Relaxed structures: ErTlSe2

In ErTlSe2, every Er atom was replaced by Sc, Sb, Lu or Bi. Each began in the structure of ErTlSe2, and the atoms and the lattice relaxed within its symmetry.

ScTlSe2 (R-3m), relaxed in PBEsol (VASP):
{"group": "R-3m", "cell": {"a": 3.901, "c": 22.759}, "sites": [["Sc", "3a", 0, 0, 0], ["Se", "6c", 0, 0, 0.2673], ["Tl", "3b", 0, 0, 0.5]]}

ScTlSe2 (R-3m), held on the lattice of ErTlSe2, relaxed in PBEsol (VASP):
{"group": "R-3m", "cell": {"a": 4.131, "c": 22.212}, "sites": [["Sc", "3a", 0, 0, 0], ["Se", "6c", 0, 0, 0.2692], ["Tl", "3b", 0, 0, 0.5]]}
